Computed properties of Sb3Al5PAs7 (Pm)

Sb3Al5PAs7 was derived from In3Al5PAs7 (Pm; itself made from AlAs by substitution) by replacing In by Sb.

How was it computed?
Structure relaxed by r2SCAN in the program VASP. Relaxed separately: PBEsol (VASP) and the machine-learned potential MACE-MPA-0.

Computing times, on virtual CPUs of a shared Intel Xeon server
Method | k-points | One run
r2SCAN (VASP) | 4×6×2 | 5.1 min on 2 CPUs
PBEsol (VASP) | 4×6×2 | 3.6 min on 1 CPU
SCAN+rVV10 (VASP) | 4×6×2 | 4.5 min on 2 CPUs
rSCAN (VASP) | 4×6×2 | 4.9 min on 2 CPUs
HSE06 (VASP) | 2×3×1 | 4.1 min on 2 CPUs
MACE-MPA-0 | n/a | under 1 s on 1 CPU
One run is the wall time to compute the 16-atom cell from scratch, at fixed geometry with those k-points, plus any analysis of its bands, orbitals and charges, which differs between methods.

The cell's proportions changed by 24% as it relaxed. A machine-learned potential finds that this structure, once disturbed, distorts and gains at least 38 meV per atom. The formation energy's elemental references include orthorhombic P. Optical values are for the mean permittivity over polarisations, from direct transitions, broadened by 0.1 eV or more, and lack excitons, local fields and phonons. They have a k-mesh of their own (6×8×4), which can leave them a few per cent off. Free electrons have Gaussian fillings of 0.2 eV here, and an assumed damping of 0.1 eV. In tests on known metals, the reflectance of orange or red light was typically 5 points off, but up to 30 in coloured ones such as copper and gold.

Where are the atoms?
The crystal is monoclinic (Pm). Its primitive cell in extended XYZ format, in Å:
16
Lattice="6.7297 0 0.5157 0 4.0579 0 -1.2841 0 14.674" pbc="T T T"
Al 1.663 2.029 4.045
Al 2.577 0 7.556
Al 3.883 2.029 11.164
Al 2.143 2.029 14.762
Al 5.833 2.029 7.923
P 1.771 2.029 12.387
As 1.338 2.029 1.505
As 2.75 0 5.002
As 3.516 2.029 8.63
As 4.964 0 12.084
As 4.451 0 0.994
As 6.116 2.029 5.498
As 0.217 0 8.019
Sb -0.97 0 14.605
Sb 5.208 0 3.985
Sb 0.829 0 10.953

What does the calculation predict?
Formation energy (eV/atom): r2SCAN gives −0.207, PBEsol gives −0.093, MACE-MPA-0 gives −0.153
Volume per atom (Å³): r2SCAN gives 25.21, PBEsol gives 24.67, MACE-MPA-0 gives 25.73
Reflectance at 589 nm (%): r2SCAN gives 40.6, PBEsol gives 45.6
Refractive index at 589 nm: r2SCAN gives 3.84, PBEsol gives 3.87

It has no band gap in r2SCAN.

What is known of its stability?
At 0 K, MACE-MPA-0 finds a vibration that is very soft or unstable.